Relaxed structures: Al4P3Sb

A uniaxial stress strained Al4P3Sb along [100]. Positive strain is tensile. Indices refer to the conventional cell of the ordered crystal (Amm2). The atoms and the rest of the lattice relaxed, so that the only stress is the imposed one.

Al4P3Sb (Amm2), relaxed in PBEsol (Quantum ESPRESSO):
{"group": "Amm2", "cell": {"a": 3.982, "b": 7.98, "c": 11.274}, "sites": [["Al", "2a", 0, 0, 0.0163], ["Al", "2a", 0, 0, 0.4981], ["Al", "4e", 0.5, 0.2352, 0.2431], ["P", "2b", 0.5, 0, 0.3746], ["P", "4d", 0, 0.2478, 0.6253], ["Sb", "2b", 0.5, 0, 0.8742]]}

Al4P3Sb (Amm2), relaxed in vdW-DF3-opt2 (Quantum ESPRESSO):
{"group": "Amm2", "cell": {"a": 3.998, "b": 8.012, "c": 11.323}, "sites": [["Al", "2a", 0, 0, 0.0158], ["Al", "2a", 0, 0, 0.4983], ["Al", "4e", 0.5, 0.2355, 0.2433], ["P", "2b", 0.5, 0, 0.3746], ["P", "4d", 0, 0.2483, 0.6253], ["Sb", "2b", 0.5, 0, 0.8742]]}

Al4P3Sb (Amm2), -1% uniaxial strain along [100], relaxed in PBEsol (Quantum ESPRESSO):
{"group": "Amm2", "cell": {"a": 3.942, "b": 7.983, "c": 11.329}, "sites": [["Al", "2a", 0, 0, 0.0168], ["Al", "2a", 0, 0, 0.4983], ["Al", "4e", 0.5, 0.2353, 0.2435], ["P", "2b", 0.5, 0, 0.3743], ["P", "4d", 0, 0.2477, 0.6249], ["Sb", "2b", 0.5, 0, 0.8738]]}

Al4P3Sb (Amm2), -1% uniaxial strain along [100], relaxed in vdW-DF3-opt2 (Quantum ESPRESSO):
{"group": "Amm2", "cell": {"a": 3.958, "b": 8.014, "c": 11.377}, "sites": [["Al", "2a", 0, 0, 0.0163], ["Al", "2a", 0, 0, 0.4984], ["Al", "4e", 0.5, 0.2356, 0.2437], ["P", "2b", 0.5, 0, 0.3742], ["P", "4d", 0, 0.2482, 0.6249], ["Sb", "2b", 0.5, 0, 0.8738]]}

Al4P3Sb (Amm2), -1% uniaxial strain along [100], relaxed in r2SCAN (VASP):
{"group": "Amm2", "cell": {"a": 3.95, "b": 7.998, "c": 11.354}, "sites": [["Al", "2a", 0, 0, 0.0166], ["Al", "2a", 0, 0, 0.4985], ["Al", "4e", 0.5, 0.2351, 0.2435], ["P", "2b", 0.5, 0, 0.3743], ["P", "4d", 0, 0.2485, 0.6249], ["Sb", "2b", 0.5, 0, 0.8737]]}

Al4P3Sb (Amm2), +1% uniaxial strain along [100], relaxed in PBEsol (Quantum ESPRESSO):
{"group": "Amm2", "cell": {"a": 4.022, "b": 7.978, "c": 11.218}, "sites": [["Al", "2a", 0, 0, 0.0158], ["Al", "2a", 0, 0, 0.498], ["Al", "4e", 0.5, 0.2351, 0.2427], ["P", "2b", 0.5, 0, 0.375], ["P", "4d", 0, 0.2479, 0.6257], ["Sb", "2b", 0.5, 0, 0.8746]]}

Al4P3Sb (Amm2), +1% uniaxial strain along [100], relaxed in vdW-DF3-opt2 (Quantum ESPRESSO):
{"group": "Amm2", "cell": {"a": 4.038, "b": 8.01, "c": 11.269}, "sites": [["Al", "2a", 0, 0, 0.0153], ["Al", "2a", 0, 0, 0.4981], ["Al", "4e", 0.5, 0.2354, 0.2429], ["P", "2b", 0.5, 0, 0.3749], ["P", "4d", 0, 0.2484, 0.6256], ["Sb", "2b", 0.5, 0, 0.8746]]}

Al4P3Sb (Amm2), +1% uniaxial strain along [100], relaxed in r2SCAN (VASP):
{"group": "Amm2", "cell": {"a": 4.029, "b": 7.995, "c": 11.25}, "sites": [["Al", "2a", 0, 0, 0.0157], ["Al", "2a", 0, 0, 0.4982], ["Al", "4e", 0.5, 0.2349, 0.2427], ["P", "2b", 0.5, 0, 0.3749], ["P", "4d", 0, 0.2486, 0.6256], ["Sb", "2b", 0.5, 0, 0.8745]]}

Al4P3Sb (Amm2), +2% uniaxial strain along [100], relaxed in PBEsol (Quantum ESPRESSO):
{"group": "Amm2", "cell": {"a": 4.062, "b": 7.976, "c": 11.161}, "sites": [["Al", "2a", 0, 0, 0.0153], ["Al", "2a", 0, 0, 0.4978], ["Al", "4e", 0.5, 0.235, 0.2423], ["P", "2b", 0.5, 0, 0.3754], ["P", "4d", 0, 0.248, 0.626], ["Sb", "2b", 0.5, 0, 0.8749]]}

Al4P3Sb (Amm2), +2% uniaxial strain along [100], relaxed in vdW-DF3-opt2 (Quantum ESPRESSO):
{"group": "Amm2", "cell": {"a": 4.078, "b": 8.009, "c": 11.213}, "sites": [["Al", "2a", 0, 0, 0.0148], ["Al", "2a", 0, 0, 0.498], ["Al", "4e", 0.5, 0.2353, 0.2425], ["P", "2b", 0.5, 0, 0.3752], ["P", "4d", 0, 0.2485, 0.626], ["Sb", "2b", 0.5, 0, 0.875]]}

Al4P3Sb (Amm2), +2% uniaxial strain along [100], relaxed in r2SCAN (VASP):
{"group": "Amm2", "cell": {"a": 4.069, "b": 7.994, "c": 11.196}, "sites": [["Al", "2a", 0, 0, 0.0152], ["Al", "2a", 0, 0, 0.4981], ["Al", "4e", 0.5, 0.2348, 0.2424], ["P", "2b", 0.5, 0, 0.3752], ["P", "4d", 0, 0.2487, 0.626], ["Sb", "2b", 0.5, 0, 0.8748]]}

Al4P3Sb (Amm2), +2% uniaxial strain along [100], other dimensions held, relaxed in PBEsol (Quantum ESPRESSO):
{"group": "Amm2", "cell": {"a": 4.062, "b": 7.98, "c": 11.274}, "sites": [["Al", "2a", 0, 0, 0.0153], ["Al", "2a", 0, 0, 0.4977], ["Al", "4e", 0.5, 0.2353, 0.2424], ["P", "2b", 0.5, 0, 0.375], ["P", "4d", 0, 0.2481, 0.626], ["Sb", "2b", 0.5, 0, 0.8752]]}

Al4P3Sb (Amm2), +2% uniaxial strain along [100], other dimensions held, relaxed in vdW-DF3-opt2 (Quantum ESPRESSO):
{"group": "Amm2", "cell": {"a": 4.078, "b": 8.012, "c": 11.324}, "sites": [["Al", "2a", 0, 0, 0.0149], ["Al", "2a", 0, 0, 0.4978], ["Al", "4e", 0.5, 0.2356, 0.2426], ["P", "2b", 0.5, 0, 0.3749], ["P", "4d", 0, 0.2485, 0.6259], ["Sb", "2b", 0.5, 0, 0.8753]]}

Al4P3Sb (Amm2), +2% uniaxial strain along [100], other dimensions held, relaxed in r2SCAN (VASP):
{"group": "Amm2", "cell": {"a": 4.069, "b": 7.997, "c": 11.303}, "sites": [["Al", "2a", 0, 0, 0.0152], ["Al", "2a", 0, 0, 0.4979], ["Al", "4e", 0.5, 0.2351, 0.2425], ["P", "2b", 0.5, 0, 0.3749], ["P", "4d", 0, 0.2488, 0.6259], ["Sb", "2b", 0.5, 0, 0.8751]]}
